Computed properties of Zr2Ta2Se7Te (Pm)

This crystal was derived from Hf2Ta2Se7Te (Pm; itself made from HfSe2 by substitution) by replacing Hf by Zr.

The geometry is from r2SCAN+D3(BJ) (VASP, 450 eV cutoff) under symmetry constraints. Values from rev-vdW-DF2 (VASP) follow a separate relaxation.

Computing times, on virtual CPUs of a shared Intel Xeon server
Method | k-points | One run
r2SCAN+D3(BJ) (VASP) | 6×10×3 | 4.2 min on 8 CPUs
rev-vdW-DF2 (VASP) | 6×10×3 | 2.8 min on 8 CPUs
TM (VASP) | 6×10×3 | 3.6 min on 6 CPUs
One run is the wall time to compute the 12-atom cell from scratch, at fixed geometry with those k-points, plus any analysis of its bands, orbitals and charges, which differs between methods.

The density of states is a broadened average over interpolated bands, and can be 20% or more from the value at the Fermi level itself.

The crystal is monoclinic (Pm). Its primitive cell in extended XYZ format, in Å:
12
Lattice="6.3312 0 -0.0026 0 3.6464 0 -0.0053 0 12.6631" pbc="T T T"
Se 1.05 1.823 4.83
Se 1.056 1.823 10.95
Se 2.113 0 7.943
Se 4.233 0 4.816
Se 5.277 1.823 1.532
Se 4.207 0 10.923
Se 5.27 1.823 7.95
Te 2.101 0 1.823
Zr 6.296 0 12.553
Zr 3.178 1.823 12.536
Ta 0.002 0 6.398
Ta 3.166 1.823 6.373

Property | r2SCAN+D3(BJ) | rev-vdW-DF2
Formation energy (eV/atom) | −1.125 | −0.978
Volume per atom (Å³) | 24.36 | 23.96
Density of states within 0.4 eV of E_F (states/eV per atom) | 0.39 | 0.43

It has no band gap in r2SCAN+D3(BJ), and the states at the Fermi level are mainly Ta d.